Magnetic moments of CoPtGe3 (Pnma)

The starting structure is that of Pt2Ge3 (Pnma), with the Pt on one of its sites replaced by Co.

VASP relaxed the atoms and the lattice in PBE, with PBE PAW potentials (Co, Ge_d, Pt), a 520 eV cutoff, Gaussian smearing of 0.1 eV and 2×8×4 k-points along the computed cell's own vectors. The spins are collinear and spin–orbit coupling is left out, so no moment has an orbital part. An atom's moment is the part within a sphere round it, so the atoms' moments needn't add up to the cell's. In a test, a search of spin orders like the one below ended with antiparallel spins for three in four known antiferromagnets, and with parallel ones for seven in eight ferromagnets.

Computing times, on virtual CPUs of a shared server
Method | k-points | Work | Runs | Total CPU time
PBE (VASP) | 2×8×4 | 1 cell of 20 atoms, relaxed | 11 | 10 h
A total includes any relaxation, mostly from another method's geometry, and further runs for band edges, spin states, other properties or references, whose cells and meshes can differ.

The PBE formation energy is against the pure elements, each relaxed by the same method, and has no fitted corrections. In a test on known compounds, such values lay typically 0.05 eV per atom from measured enthalpies, and over 0.18 in one case of ten. It doesn't show whether the crystal is stable against other compounds.

The crystal is orthorhombic (Pnma). Its 20-atom cell in extended XYZ format, in Å:
20
Lattice="16.6303 0 0 0 3.1071 0 0 0 6.2329" pbc="T T T"
Co 11.117 0.777 1.304
Co 2.802 0.777 1.812
Co 13.828 2.33 4.421
Co 5.513 2.33 4.929
Ge 7.001 0.777 5.938
Ge 12.219 0.777 5.368
Ge 9.629 2.33 0.295
Ge 15.316 0.777 3.411
Ge 6.332 2.33 2.652
Ge 10.298 0.777 3.581
Ge 1.314 2.33 2.822
Ge 12.726 2.33 2.251
Ge 4.411 2.33 0.865
Ge 3.904 0.777 3.982
Ge 14.647 2.33 0.464
Ge 1.983 0.777 5.769
Pt 16.55 0.777 1.234
Pt 8.396 2.33 4.351
Pt 8.235 0.777 1.882
Pt 0.081 2.33 4.999

Spin moments in μB, in the same order of atoms:
PBE: 0.37 −0.37 0.37 −0.37 0.00 −0.01 0.00 0.00 0.00 0.00 0.00 −0.01 0.01 0.01 0.00 0.00 0.00 0.00 0.00 0.00

Net spin moment of the 20-atom cell: PBE gives 0.00 μB
Formation energy: PBE gives −0.221 eV/atom
Volume: PBE gives 16.10 Å³ per atom

In PBE the state given has antiparallel spins that cancel, and no gap or one of under 0.1 eV. Its spins started with sizes of 2.5 μB on Co. The crystal was first relaxed from a start with parallel spins, and two other patterns of signs were then tried at that geometry. The lower lay 7 meV per atom of Co below the first state, so it was relaxed in its turn and is the one given. The first had no atom with a moment of 0.1 μB or more, with a net moment of 0.01 μB for this cell. So small a difference leaves the true order open. The relaxation kept the symmetry of the atoms and their starting spins. Any distortions of under 0.02 Å were then averaged out.